Relaxed structures from a DFT study of 2H-WS2 (P63/mmc) with V on 12.5% of the W sites (2.3×10²¹ cm⁻³); bulk layered crystal, periodic array of neutral dopants, at the undoped r2SCAN+rVV10 lattice

They can include metastable forms, forms that only their symmetry keeps from distorting, and reference structures, such as a clean host or a free molecule. Many lattices were held, and may come from another functional.

A doped cell (VW7S16), relaxed in r2SCAN+rVV10 on the undoped crystal's lattice:
{"group": "P-6m2", "cell": {"a": 6.341, "c": 12.494}, "sites": [["S", "2g", 0, 0, 0.1253], ["S", "2h", "1/3", "2/3", 0.3755], ["S", "6n", 0.3272, 0.1636, 0.378], ["S", "6n", 0.5001, 0.0001, 0.1254], ["V", "1b", 0, 0, 0.5], ["W", "1c", "1/3", "2/3", 0], ["W", "3j", 0.3333, 0.1667, 0], ["W", "3k", 0.5003, 0.0006, 0.5]]}
